Relaxed structures: SiSn

One point defect at a time was put into SiSn: Si vacancy; Sn vacancy; H interstitial. The perfect cell has 32 atoms. Its lattice was held, and the atoms relaxed.

A neutral Si vacancy in SiSn (Fmmm), 32-atom cell, relaxed in r2SCAN:
31
Lattice="0 -9.9605 0 0 0 10.9769 -8.3405 -4.9802 5.4885" pbc="T T T"
Sn -2.085 -4.989 1.82
Sn -2.085 -9.849 3.495
Sn -4.186 -4.984 3.623
Si -2.085 -1.788 5.296
Si -6.21 -11.821 5.365
Si -2.085 -8.066 5.411
Si -4.112 -3.048 5.389
Si -0.058 -3.048 5.389
Si -6.252 -8.051 5.508
Si -4.135 -6.805 5.506
Si -0.034 -6.805 5.506
Sn -2.085 -9.957 7.234
Sn -8.184 -14.825 7.278
Sn -6.261 -10.005 7.259
Sn -3.638 -4.872 7.32
Sn -0.532 -4.872 7.32
Sn -8.325 -9.964 9.111
Sn -4.172 -9.953 9.07
Sn -5.982 -4.893 9.072
Sn -2.085 -6.535 10.335
Si -4.262 -8.044 10.867
Si -6.3 -6.841 10.853
Si -6.258 -13.031 10.996
Si -4.185 -11.784 10.95
Si -2.085 -2.855 11.383
Sn -6.249 -5.025 12.748
Sn -4.326 -9.844 12.766
Sn -8.338 -14.933 14.558
Sn -6.528 -9.873 14.561
Si -8.248 -13.024 16.356
Si -8.325 -6.804 16.439

A neutral Si vacancy in SiSn (Fmmm), 32-atom cell, relaxed in PBEsol:
31
Lattice="0 -9.9275 0 0 0 10.9735 -8.2901 -4.9637 5.4867" pbc="T T T"
Sn -2.072 -4.925 1.838
Sn -2.072 -9.822 3.501
Sn -4.16 -4.952 3.672
Si -2.072 -1.778 5.321
Si -6.165 -11.778 5.375
Si -2.072 -8.032 5.411
Si -6.225 -7.997 5.484
Si -4.117 -6.776 5.539
Si -0.028 -6.776 5.539
Si -4.083 -3.045 5.458
Si -0.061 -3.045 5.458
Sn -8.154 -14.787 7.25
Sn -6.249 -9.942 7.238
Sn -2.072 -9.908 7.24
Sn -3.608 -4.877 7.385
Sn -0.536 -4.877 7.385
Sn -4.169 -9.92 9.081
Sn -5.982 -4.875 9.074
Sn -8.275 -9.916 9.158
Sn -2.072 -6.414 10.324
Si -4.122 -11.766 10.941
Si -4.222 -7.993 10.856
Si -6.27 -6.815 10.862
Si -0.022 -1.838 10.941
Si -6.21 -12.961 10.971
Si -2.072 -3.109 10.978
Sn -4.28 -9.823 12.736
Sn -6.186 -4.978 12.725
Sn -6.452 -9.838 14.561
Sn -8.265 -4.956 14.568
Si -8.212 -12.957 16.342

A neutral Sn vacancy in SiSn (Fmmm), 32-atom cell, relaxed in r2SCAN:
{"group": "Imm2", "cell": {"a": 9.96, "b": 16.681, "c": 10.977}, "sites": [["Si", "4c", 0.1855, 0, 0.4935], ["Si", "4c", 0.1888, 0.5, 0.4984], ["Si", "8e", 0.1877, 0.377, 0.0014], ["Si", "8e", 0.1886, 0.1239, 0.0001], ["Si", "8e", 0.1896, 0.2508, 0.5016], ["Sn", "2a", 0, 0, 0.3247], ["Sn", "2a", 0, 0, 0.6636], ["Sn", "2b", 0, 0.5, 0.6626], ["Sn", "4d", 0, 0.1238, 0.833], ["Sn", "4d", 0, 0.1339, 0.1694], ["Sn", "4d", 0, 0.2501, 0.6683], ["Sn", "4d", 0, 0.2666, 0.3324], ["Sn", "4d", 0, 0.3762, 0.8336], ["Sn", "4d", 0, 0.4068, 0.1733]]}

A neutral Sn vacancy in SiSn (Fmmm), 32-atom cell, relaxed in PBEsol:
{"group": "Imm2", "cell": {"a": 9.927, "b": 16.58, "c": 10.973}, "sites": [["Si", "4c", 0.1788, 0, 0.4774], ["Si", "4c", 0.1853, 0.5, 0.4959], ["Si", "8e", 0.1868, 0.1227, 0.0055], ["Si", "8e", 0.1903, 0.3774, 0.0016], ["Si", "8e", 0.1911, 0.2491, 0.5013], ["Sn", "2a", 0, 0, 0.6531], ["Sn", "2b", 0, 0.5, 0.3264], ["Sn", "2b", 0, 0.5, 0.6664], ["Sn", "4d", 0, 0.092, 0.1792], ["Sn", "4d", 0, 0.1207, 0.8358], ["Sn", "4d", 0, 0.2344, 0.3335], ["Sn", "4d", 0, 0.2482, 0.6671], ["Sn", "4d", 0, 0.3665, 0.169], ["Sn", "4d", 0, 0.3741, 0.8361]]}

A neutral H interstitial in SiSn (Fmmm), 32-atom cell, relaxed in r2SCAN:
33
Lattice="0 -9.9605 0 0 0 10.9769 -8.3405 -4.9802 5.4885" pbc="T T T"
Si 0 -8.136 0.422
Sn 0 -0.473 1.803
Sn -2.072 -4.754 1.895
Sn -4.157 -4.739 3.742
Sn 0 -4.738 3.75
Sn -1.981 -10.046 3.764
Si -6.224 -8.092 5.333
Si -2.091 -8.007 5.416
Si -4.186 -6.801 5.379
Si 0 -6.781 5.409
Si -6.27 -11.838 5.782
Si -4.153 -3.068 5.778
Si 0 -3.052 5.769
Si -2.081 -1.794 5.764
Sn -6.268 -9.735 7.384
Sn -2.076 -9.697 7.415
Sn -4.239 -5.137 7.412
Sn 0 -5.101 7.429
H 0 -2.728 8.779
Sn -4.183 -9.719 9.23
Sn -2.137 -5.206 9.23
Sn 0 -9.615 9.259
Sn -6.359 -5.066 9.252
Si 0 -2.102 10.169
Si -2.116 -3.112 10.821
Si -6.25 -12.987 10.904
Si -4.155 -11.781 10.867
Si -4.187 -8.048 11.267
Si -2.071 -6.858 11.271
Si -6.259 -6.774 11.252
Sn -4.102 -10.117 12.901
Sn -6.265 -4.717 12.904
Sn -6.204 -10.186 14.718

A neutral H interstitial in SiSn (Fmmm), 32-atom cell, relaxed in PBEsol:
33
Lattice="0 -9.9275 0 0 0 10.9735 -8.2901 -4.9637 5.4867" pbc="T T T"
Si 0 -8.132 0.481
Sn 0 -0.568 1.761
Sn -2.05 -4.707 1.887
Sn -4.126 -4.682 3.749
Sn -1.937 -10.044 3.772
Sn 0 -4.675 3.768
Si -6.194 -8.064 5.3
Si -4.164 -6.77 5.348
Si -2.077 -7.979 5.386
Si 0 -6.75 5.382
Si -6.239 -11.802 5.811
Si -4.128 -3.057 5.815
Si 0 -3.037 5.821
Si -2.068 -1.781 5.802
Sn -6.24 -9.671 7.374
Sn -2.063 -9.627 7.414
Sn -4.231 -5.151 7.412
Sn 0 -5.118 7.429
H 0 -2.721 8.678
Sn -4.164 -9.645 9.235
Sn -2.13 -5.221 9.235
Sn 0 -9.546 9.274
Sn -6.353 -5.08 9.259
Si 0 -2.101 10.093
Si -4.126 -11.733 10.835
Si -2.096 -3.101 10.787
Si -6.213 -12.943 10.872
Si -4.163 -8.021 11.302
Si -2.051 -6.838 11.298
Si -6.222 -6.744 11.289
Sn -4.059 -10.115 12.899
Sn -6.227 -4.663 12.901
Sn -6.16 -10.185 14.722
